Orthorhombic Tm2Ni3Si5 from first principles

The starting structure is Materials Project mp-1189601.

Method
VASP relaxed the atoms and the lattice in PBE, with PBE PAW potentials (Si, Ni_pv, Tm_3), a 520 eV cutoff, Gaussian smearing of 0.1 eV and 5×5×5 k-points along the computed cell's own vectors. The spins are collinear and spin–orbit coupling is left out, so no moment has an orbital part. An atom's moment is the part within a sphere round it, so the atoms' moments needn't add up to the cell's.

Computing times, on virtual CPUs of a shared server
Method | k-points | Work | Runs | Total CPU time
PBE (VASP) | 5×5×5 | 1 cell of 20 atoms, relaxed | 4 | 3.9 h
A total includes any relaxation, mostly from another method's geometry, and further runs for band edges, spin states, other properties or references, whose cells and meshes can differ.

The 4f electrons of Tm are frozen in the core, as in Tm³⁺, so no computed moment includes theirs. By Hund's rules the free ion has 7 μB, from spin and orbit together, and a crystal's field can lower that. The PBE formation energy is against the pure elements, each relaxed by the same method, and has no fitted corrections. In a test on known compounds, such values lay typically 0.05 eV per atom from measured enthalpies, and over 0.18 in one case of ten. It doesn't show whether the crystal is stable against other compounds.

Structure
The crystal is orthorhombic (Ibam). Its 20-atom cell in fractional coordinates:
a, b, c = 7.82, 7.82, 7.82 Å; α, β, γ = 104.53°, 90.3°, 138.06°
Si 0.75 0.25 0.5
Si 0.25 0.75 0.5
Si 0.983 0.75 0.233
Si 0.517 0.75 0.767
Si 0.017 0.25 0.767
Si 0.483 0.25 0.233
Si 0.8932 0.1535 0.0466
Si 0.1068 0.8465 0.9534
Si 0.3932 0.3465 0.7397
Si 0.6068 0.6535 0.2603
Ni 0.75 0.75 0
Ni 0.25 0.25 0
Ni 0.8652 0.3863 0.2515
Ni 0.1348 0.6137 0.7485
Ni 0.3652 0.1137 0.4789
Ni 0.6348 0.8863 0.5211
Tm 0.6317 0.2356 0.8673
Tm 0.3683 0.7644 0.1327
Tm 0.1317 0.2644 0.3961
Tm 0.8683 0.7356 0.6039

Spin moments in μB, without the 4f electrons of Tm, in the same order of atoms:
PBE: 0.00 0.00 0.00 0.00 0.00 0.00 0.00 0.00 0.00 0.00 0.00 0.00 0.00 0.00 0.00 0.00 0.00 0.00 0.00 0.00

Results
Net spin moment of the 20-atom cell, without the 4f electrons of Tm: PBE gives 0.00 μB
Formation energy: PBE gives −0.777 eV/atom
Volume: PBE gives 14.77 Å³ per atom

In PBE the state given has no atom with a moment of 0.1 μB or more, and no gap or one of under 0.1 eV. Its spins started with sizes of 1.5 μB on Ni. The crystal was first relaxed from a start with parallel spins, and two other patterns of signs were then tried at that geometry. Both ended with much the same moments as the first. An order that wasn't tried may lie lower. The relaxation kept the symmetry of the atoms and their starting spins. Any distortions of under 0.02 Å were then averaged out.